Relaxed structures: FePd

Biaxial strain was applied to FePd in the (10-10) plane. Positive strain is tensile. Indices refer to the conventional cell of the ordered crystal (R-3m). On the cubic axes of the simpler crystal in which Fe and Pd aren't told apart, (10-10) is of the type {211}. The atoms and the rest of the lattice relaxed, so that the only stress is the imposed one.

FePd (R-3m), -1% biaxial strain in the (10-10) plane, spin-polarized, relaxed in PBE (Quantum ESPRESSO):
{"group": "C2/m", "cell": {"a": 4.772, "b": 2.701, "c": 4.606, "beta": 110.7}, "sites": [["Fe", "2d", 0, 0.5, 0.5], ["Pd", "2a", 0, 0, 0]]}

FePd (R-3m), -1% biaxial strain in the (10-10) plane, spin-polarized, relaxed in LDA (SIESTA):
{"group": "C2/m", "cell": {"a": 4.624, "b": 2.615, "c": 4.492, "beta": 110.53}, "sites": [["Fe", "2d", 0, 0.5, 0.5], ["Pd", "2a", 0, 0, 0]]}

FePd (R-3m), -2% biaxial strain in the (10-10) plane, spin-polarized, relaxed in PBE (Quantum ESPRESSO):
{"group": "C2/m", "cell": {"a": 4.823, "b": 2.674, "c": 4.584, "beta": 111.52}, "sites": [["Fe", "2d", 0, 0.5, 0.5], ["Pd", "2a", 0, 0, 0]]}

FePd (R-3m), -2% biaxial strain in the (10-10) plane, spin-polarized, relaxed in LDA (SIESTA):
{"group": "C2/m", "cell": {"a": 4.668, "b": 2.589, "c": 4.469, "beta": 111.29}, "sites": [["Fe", "2d", 0, 0.5, 0.5], ["Pd", "2a", 0, 0, 0]]}

FePd (R-3m), -3% biaxial strain in the (10-10) plane, spin-polarized, relaxed in PBE (Quantum ESPRESSO):
{"group": "C2/m", "cell": {"a": 4.878, "b": 2.647, "c": 4.563, "beta": 112.36}, "sites": [["Fe", "2d", 0, 0.5, 0.5], ["Pd", "2a", 0, 0, 0]]}

FePd (R-3m), -3% biaxial strain in the (10-10) plane, spin-polarized, relaxed in LDA (SIESTA):
{"group": "C2/m", "cell": {"a": 4.722, "b": 2.562, "c": 4.448, "beta": 112.12}, "sites": [["Fe", "2d", 0, 0.5, 0.5], ["Pd", "2a", 0, 0, 0]]}

FePd (R-3m), -3% biaxial strain in the (10-10) plane, other dimensions held, spin-polarized, relaxed in PBE (Quantum ESPRESSO):
{"group": "C2/m", "cell": {"a": 4.726, "b": 2.647, "c": 4.506, "beta": 110.46}, "sites": [["Fe", "2d", 0, 0.5, 0.5], ["Pd", "2a", 0, 0, 0]]}

FePd (R-3m), -3% biaxial strain in the (10-10) plane, other dimensions held, spin-polarized, relaxed in LDA (SIESTA):
{"group": "C2/m", "cell": {"a": 4.575, "b": 2.562, "c": 4.395, "beta": 110.31}, "sites": [["Fe", "2d", 0, 0.5, 0.5], ["Pd", "2a", 0, 0, 0]]}
